Relaxed structures: CeNi9Si2

One point defect at a time was put into CeNi9Si2: Ni-on-Si antisite; Ni vacancy (12-fold site); Si-on-Ni antisite (10-fold site). The perfect cell has 24 atoms. Its lattice was held, and the atoms relaxed.

CeNi9Si2 (I41/amd), relaxed in r2SCAN:
{"group": "I4_1/amd", "origin": 2, "cell": {"a": 9.7, "c": 6.131}, "sites": [["Ce", "4b", 0, 0.25, 0.375], ["Ni", "4a", 0, 0.25, 0.875], ["Ni", "32i", 0.1242, 0.0472, 0.6867], ["Si", "8c", 0, 0, 0]]}

CeNi9Si2 (I41/amd), relaxed in PBEsol:
{"group": "I4_1/amd", "origin": 2, "cell": {"a": 9.665, "c": 6.116}, "sites": [["Ce", "4b", 0, 0.25, 0.375], ["Ni", "4a", 0, 0.25, 0.875], ["Ni", "32i", 0.124, 0.047, 0.6856], ["Si", "8c", 0, 0, 0]]}

A neutral Ni-on-Si antisite in CeNi9Si2 (I41/amd), 24-atom cell, relaxed in r2SCAN:
{"group": "C2/m", "cell": {"a": 11.476, "b": 9.7, "c": 6.131, "beta": 122.3}, "sites": [["Ce", "4i", 0.2429, 0.5, 0.8749], ["Ni", "2b", 0, 0.5, 0], ["Ni", "4i", 0.248, 0.5, 0.3787], ["Ni", "8j", 0.0472, 0.1238, 0.2336], ["Ni", "8j", 0.0492, 0.3747, 0.3656], ["Ni", "8j", 0.1255, 0.2945, 0.0622], ["Ni", "8j", 0.1268, 0.2001, 0.6909], ["Si", "2c", 0, 0, 0.5], ["Si", "4f", 0.25, 0.25, 0.5]]}

A neutral Ni-on-Si antisite in CeNi9Si2 (I41/amd), 24-atom cell, relaxed in PBEsol:
{"group": "C2/m", "cell": {"a": 11.438, "b": 9.665, "c": 6.116, "beta": 122.32}, "sites": [["Ce", "4i", 0.2429, 0, 0.1107], ["Ni", "2c", 0, 0, 0.5], ["Ni", "4i", 0.2478, 0, 0.6173], ["Ni", "8j", 0.0472, 0.3765, 0.3619], ["Ni", "8j", 0.049, 0.1249, 0.2318], ["Ni", "8j", 0.1257, 0.2053, 0.6901], ["Ni", "8j", 0.1271, 0.2996, 0.0619], ["Si", "2b", 0, 0.5, 0], ["Si", "4f", 0.25, 0.25, 0.5]]}

A neutral Ni vacancy (12-fold site) in CeNi9Si2 (I41/amd), 24-atom cell, relaxed in r2SCAN:
{"group": "I-4m2", "cell": {"a": 9.7, "c": 6.131}, "sites": [["Ce", "2a", 0, 0, 0], ["Ce", "2c", 0, 0.5, 0.25], ["Ni", "2d", 0, 0.5, 0.75], ["Ni", "16j", 0.124, 0.2016, 0.3139], ["Ni", "16j", 0.1244, 0.2956, 0.9389], ["Si", "8i", 0, 0.2534, 0.6235]]}

A neutral Ni vacancy (12-fold site) in CeNi9Si2 (I41/amd), 24-atom cell, relaxed in PBEsol:
{"group": "I-4m2", "cell": {"a": 9.665, "c": 6.116}, "sites": [["Ce", "2a", 0, 0, 0], ["Ce", "2c", 0, 0.5, 0.25], ["Ni", "2d", 0, 0.5, 0.75], ["Ni", "16j", 0.1237, 0.2017, 0.3126], ["Ni", "16j", 0.1241, 0.2957, 0.9399], ["Si", "8i", 0, 0.2526, 0.6236]]}

A neutral Si-on-Ni antisite (10-fold site) in CeNi9Si2 (I41/amd), 24-atom cell, relaxed in r2SCAN:
24
Lattice="0 0 6.1313 4.8501 4.8501 3.0657 -4.8501 4.8501 3.0657" pbc="T T T"
Ni -1.221 1.969 1.919
Ni 1.201 1.993 1.918
Ni -2.03 3.647 3.49
Ni 1.994 3.662 3.465
Si -0.003 2.445 3.831
Ni -0.009 4.846 4.605
Si 2.445 4.85 5.357
Si -2.383 4.91 5.382
Ni 1.222 2.895 5.745
Ni -1.201 2.896 5.762
Ni -1.214 6.839 5.786
Ni 1.191 6.811 5.757
Ce -0.011 0.077 6.102
Ni -4.814 4.835 6.107
Ni -2.916 3.64 7.251
Ni 2.887 3.65 7.281
Ni 2.898 6.032 7.275
Ni -2.89 6.056 7.3
Ce -0.048 4.76 7.677
Si 1.25 7.601 7.952
Ni -1.082 7.723 8.034
Ni -1.977 6.064 9.568
Ni 1.908 6.092 9.551
Si -0.049 7.258 10.037

A neutral Si-on-Ni antisite (10-fold site) in CeNi9Si2 (I41/amd), 24-atom cell, relaxed in PBEsol:
24
Lattice="0 0 6.1158 4.8327 4.8327 3.0579 -4.8327 4.8327 3.0579" pbc="T T T"
Ni -1.213 1.964 1.907
Ni 1.194 1.987 1.908
Ni 1.988 3.653 3.449
Ni -2.022 3.637 3.476
Si -0.002 2.437 3.821
Ni -0.009 4.828 4.592
Si 2.439 4.831 5.342
Si -2.374 4.892 5.371
Ni 1.213 2.883 5.738
Ni 1.191 6.78 5.736
Ni -1.195 2.884 5.754
Ni -1.202 6.816 5.782
Ce -0.01 0.075 6.087
Ni -4.797 4.819 6.094
Ni -2.899 3.634 7.247
Ni 2.872 3.64 7.273
Ni -2.878 6.034 7.288
Ni 2.891 6.007 7.261
Ce -0.049 4.742 7.657
Si 1.232 7.566 7.911
Ni -1.084 7.695 8.015
Ni -1.972 6.039 9.539
Ni 1.901 6.071 9.518
Si -0.049 7.238 10.013
